Crystal record: NaYBi (I4/mmm)

The starting structure is that of Sr2Bi (I4/mmm), with Sr replaced by equal parts of Na and Y in one ordered arrangement.

How was it computed?
VASP relaxed the cell in PBEsol, with PBE PAW potentials (Na_pv, Y_sv, Bi_d), a 450 eV cutoff, Gaussian smearing of 0.1 eV. A copy was also relaxed with the machine-learned potential SevenNet-0.

Computing times, on virtual CPUs of a shared server
Method | k-points | One run
PBEsol (VASP) | 8×8×8 | 4.7 min on 1 CPU
SevenNet-0 | n/a | under 1 s on 1 CPU
One run is the wall time to compute the 6-atom cell from scratch, at fixed geometry with those k-points, plus any analysis of its bands, orbitals and charges, which differs between methods.

The density of states is a broadened average over interpolated bands, and can be 20% or more from the value at the Fermi level itself.

Where are the atoms?
Tetragonal, I4/mmm (No. 139), with a = 4.777 Å, c = 16.651 Å
Na 4e (0, 0, 0.3210)
Y 4c (0, 1/2, 0)
Bi 4e (0, 0, 0.1280)

What does the calculation predict?
Formation energy (eV/atom): PBEsol gives −0.454, SevenNet-0 gives −0.490
Volume per atom (Å³): PBEsol gives 31.66, SevenNet-0 gives 33.62
Bulk modulus (GPa): SevenNet-0 gives 20
Density of states at E_F (states/eV per atom): PBEsol gives 0.64

It has no band gap in PBEsol, and the states at the Fermi level are mainly Y d.

What is known of its stability?
At 0 K, SevenNet-0 finds it unstable, with imaginary vibration in a supercell of 24 atoms (down to 69i cm⁻¹).